Relaxed structures: NiSi

Superlattices of NiSi and CoSi were built with (100) interfaces. Each has n planes of Ni and then n of Co, and n was varied. Each stands free: its atoms and lattice relaxed, so the two kinds of layer share one in-plane lattice. The two pure crystals are given unstrained, in the same structure.

NiSi (Pnma), relaxed in SOGGA (VASP):
{"group": "Pnma", "cell": {"a": 5.059, "b": 3.381, "c": 5.461}, "sites": [["Ni", "4c", 0.0111, 0.25, 0.8144], ["Si", "4c", 0.177, 0.25, 0.41]]}

CoNiSi2 (P21/m), 1 + 1 superlattice, relaxed in r2SCAN (VASP):
{"group": "P2_1/m", "cell": {"a": 5.154, "b": 3.141, "c": 5.776, "beta": 90.32}, "sites": [["Co", "2e", 0.4952, 0.75, 0.6955], ["Ni", "2e", 0.0055, 0.25, 0.1942], ["Si", "2e", 0.1933, 0.25, 0.5728], ["Si", "2e", 0.3252, 0.75, 0.0706]]}

CoNiSi2 (P21/m), 1 + 1 superlattice, relaxed in PBEsol (VASP):
{"group": "P2_1/m", "cell": {"a": 5.181, "b": 3.112, "c": 5.761, "beta": 90.31}, "sites": [["Co", "2e", 0.4947, 0.75, 0.6945], ["Ni", "2e", 0.0062, 0.25, 0.1925], ["Si", "2e", 0.1937, 0.25, 0.5728], ["Si", "2e", 0.3237, 0.75, 0.0707]]}

CoNiSi2 (P21/m), 1 + 1 superlattice, relaxed in SOGGA (VASP):
{"group": "P2_1/m", "cell": {"a": 5.203, "b": 3.067, "c": 5.76, "beta": 90.32}, "sites": [["Co", "2e", 0.4944, 0.75, 0.6936], ["Ni", "2e", 0.0065, 0.25, 0.1913], ["Si", "2e", 0.1929, 0.25, 0.5709], ["Si", "2e", 0.3238, 0.75, 0.0691]]}

CoNiSi2 (Pmn21), 2 + 2 superlattice, relaxed in r2SCAN (VASP):
{"group": "Pmn2_1", "cell": {"a": 3.075, "b": 10.462, "c": 5.8}, "sites": [["Co", "2a", 0, 0.3734, 0.8049], ["Co", "2a", 0, 0.6221, 0.6978], ["Ni", "2a", 0, 0.1243, 0.6896], ["Ni", "2a", 0, 0.8707, 0.8075], ["Si", "2a", 0, 0.0326, 0.0671], ["Si", "2a", 0, 0.291, 0.4332], ["Si", "2a", 0, 0.5322, 0.0698], ["Si", "2a", 0, 0.776, 0.4302]]}

CoNiSi2 (Pmn21), 2 + 2 superlattice, relaxed in PBEsol (VASP):
{"group": "Pmn2_1", "cell": {"a": 3.05, "b": 10.507, "c": 5.784}, "sites": [["Co", "2a", 0, 0.3731, 0.8056], ["Co", "2a", 0, 0.6217, 0.6966], ["Ni", "2a", 0, 0.124, 0.6885], ["Ni", "2a", 0, 0.8701, 0.809], ["Si", "2a", 0, 0.0325, 0.0672], ["Si", "2a", 0, 0.2902, 0.4333], ["Si", "2a", 0, 0.5313, 0.0698], ["Si", "2a", 0, 0.7759, 0.4301]]}

CoNiSi2 (Pmn21), 2 + 2 superlattice, relaxed in SOGGA (VASP):
{"group": "Pmn2_1", "cell": {"a": 3.0, "b": 10.545, "c": 5.795}, "sites": [["Co", "2a", 0, 0.3731, 0.806], ["Co", "2a", 0, 0.6215, 0.6959], ["Ni", "2a", 0, 0.124, 0.6878], ["Ni", "2a", 0, 0.8698, 0.8099], ["Si", "2a", 0, 0.0328, 0.0651], ["Si", "2a", 0, 0.2899, 0.4353], ["Si", "2a", 0, 0.5313, 0.0676], ["Si", "2a", 0, 0.7765, 0.4324]]}
